Tetragonal CaPdBN from first principles

The starting structure is a calculated one from the Materials Cloud three-dimensional crystals database, as copied in the data set Massive Atomic Diversity.

How was it computed?
Structure relaxed by r2SCAN in our DFT code. Relaxed separately: PBEsol (our DFT code) and the machine-learned potential PET-MAD-S 1.6.

Computing times, on virtual CPUs of a shared AMD EPYC server
Method | k-points | One run
r2SCAN (our DFT code) | 7×7×3 | 16 s on 1 CPU
r2SCAN (VASP) | 7×7×3 | not given
PBEsol (our DFT code) | 7×7×3 | 16 s on 1 CPU
SCAN+rVV10 (VASP) | 7×7×3 | not given
r2SCAN+SOC (our DFT code) | 7×7×3 | 49 s on 1 CPU
HSE06 (VASP) | 4×4×2 | not given
PET-MAD-S 1.6 | n/a | under 1 s on 1 CPU
One run is the wall time to compute the 8-atom cell from scratch, at fixed geometry with those k-points, plus any analysis of its bands, orbitals and charges, which differs between methods.

Where are the atoms?
The crystal is tetragonal (P4/nmm). Its primitive cell in fractional coordinates:
a, b, c = 3.766, 3.766, 7.591 Å; α, β, γ = 90°, 90°, 90°
B 0.5 0 0.8342
B 0 0.5 0.1658
N 0.5 0 0.6548
N 0 0.5 0.3452
Ca 0.5 0 0.3415
Ca 0 0.5 0.6585
Pd 0 0 0
Pd 0.5 0.5 0

What does the calculation predict?
Formation energy (eV/atom): r2SCAN gives −1.044, PBEsol gives −0.987, PET-MAD-S 1.6 gives −1.063
Volume per atom (Å³): r2SCAN gives 13.46, PBEsol gives 13.19, PET-MAD-S 1.6 gives 13.43
Bulk modulus (GPa): PBEsol gives 133, PET-MAD-S 1.6 gives 121
Shear modulus (GPa): PBEsol gives 72, PET-MAD-S 1.6 gives 64
Debye temperature from elasticity (K): PBEsol gives 512, PET-MAD-S 1.6 gives 485
Highest TO phonon at Γ (cm⁻¹): PBEsol gives 1347, PET-MAD-S 1.6 gives 1370

It has no band gap in r2SCAN.

What is known of its stability?
At 0 K, PBEsol finds no imaginary vibration at the zone centre.